Relaxed structures: WGeSi

In WGeSi, every Si atom was replaced by Ni or Pt. Each began in the structure of WGeSi, and the atoms and the lattice relaxed within its symmetry.

WGePt (Amm2), unstable to distortion according to a learned potential, relaxed in r2SCAN (VASP) (doubtful: the cells may differ in a second way, such as a distortion that only some of them made, so their differences needn't come from the stated change):
{"group": "Amm2", "cell": {"a": 7.725, "b": 3.814, "c": 12.772}, "sites": [["Ge", "2a", 0, 0, 0.1488], ["Ge", "2b", 0.5, 0, 0.8446], ["Ge", "4c", 0.2566, 0, 0.6665], ["Pt", "2a", 0, 0, 0.8312], ["Pt", "2b", 0.5, 0, 0.1616], ["Pt", "4c", 0.2663, 0, 0.3447], ["W", "2a", 0, 0, 0.4875], ["W", "2b", 0.5, 0, 0.5043], ["W", "4c", 0.2463, 0, 0.9998]]}

WGeNi (Amm2), held on the lattice of WGeSi, relaxed in PBE (VASP):
{"group": "Amm2", "cell": {"a": 9.308, "b": 4.651, "c": 8.069}, "sites": [["Ge", "2a", 0, 0, 0.1702], ["Ge", "2b", 0.5, 0, 0.8586], ["Ge", "4c", 0.2406, 0, 0.6592], ["Ni", "2a", 0, 0, 0.8258], ["Ni", "2b", 0.5, 0, 0.1889], ["Ni", "4c", 0.2629, 0, 0.3212], ["W", "2a", 0, 0, 0.4875], ["W", "2b", 0.5, 0, 0.5241], ["W", "4c", 0.2414, 0, 0.9921]]}
